Relaxed structures: NiSi

The amount of Au in NiSi was varied, by putting it in place of one Ni atom in cells of 32, 16 and 8 atoms. In each cell the atoms and the lattice relaxed.

NiSi (P213), relaxed in PW91 (GPAW):
{"group": "P2_13", "cell": {"a": 4.529}, "sites": [["Ni", "4a", 0.1488, 0.1488, 0.1488], ["Si", "4a", 0.1539, 0.3461, 0.6539]]}

Au substituting for Ni in NiSi (P213), 6.25% Au, relaxed in PBEsol (VASP):
{"group": "R3", "cell": {"a": 12.746, "c": 7.846}, "sites": [["Au", "3a", 0, 0, 0.5986], ["Ni", "9b", 0.0006, 0.4978, 0.6027], ["Ni", "9b", 0.0162, 0.1376, 0.1336], ["Ni", "9b", 0.0179, 0.6336, 0.1354], ["Ni", "9b", 0.035, 0.2172, 0.4617], ["Ni", "9b", 0.1839, 0.466, 0.4734], ["Si", "3a", 0, 0, 0.9208], ["Si", "9b", 0.0487, 0.3492, 0.698], ["Si", "9b", 0.0579, 0.847, 0.7029], ["Si", "9b", 0.1412, 0.1228, 0.3498], ["Si", "9b", 0.147, 0.6964, 0.698], ["Si", "9b", 0.1681, 0.3376, 0.2381]]}

Au substituting for Ni in NiSi (P213), 12.5% Au, relaxed in PBEsol (VASP):
{"group": "R3", "cell": {"a": 6.505, "c": 15.517}, "sites": [["Au", "3a", 0, 0, 0.9297], ["Ni", "3a", 0, 0, 0.4255], ["Ni", "9b", 0.0291, 0.2895, 0.1909], ["Ni", "9b", 0.0451, 0.2647, 0.6931], ["Si", "3a", 0, 0, 0.0918], ["Si", "3a", 0, 0, 0.5791], ["Si", "9b", 0.0784, 0.7002, 0.4685], ["Si", "9b", 0.1091, 0.6839, 0.9721]]}

Au substituting for Ni in NiSi (P213), 25% Au, relaxed in PBEsol (VASP):
{"group": "R3", "cell": {"a": 6.655, "c": 7.944}, "sites": [["Au", "3a", 0, 0, 0.1993], ["Ni", "9b", 0.1009, 0.7245, 0.6058], ["Si", "3a", 0, 0, 0.7158], ["Si", "9b", 0.0718, 0.3835, 0.0892]]}

Au substituting for Ni in NiSi (P213), 25% Au, relaxed in PW91 (GPAW):
{"group": "R3", "cell": {"a": 6.763, "c": 8.11}, "sites": [["Au", "3a", 0, 0, 0.2034], ["Ni", "9b", 0.1078, 0.7315, 0.6063], ["Si", "3a", 0, 0, 0.7176], ["Si", "9b", 0.0692, 0.3804, 0.0867]]}

Au substituting for Ni in NiSi (P213), 25% Au, relaxed in r2SCAN (VASP):
{"group": "R3", "cell": {"a": 6.695, "c": 7.935}, "sites": [["Au", "3a", 0, 0, 0.201], ["Ni", "9b", 0.0967, 0.7265, 0.609], ["Si", "3a", 0, 0, 0.7239], ["Si", "9b", 0.0586, 0.3797, 0.0827]]}
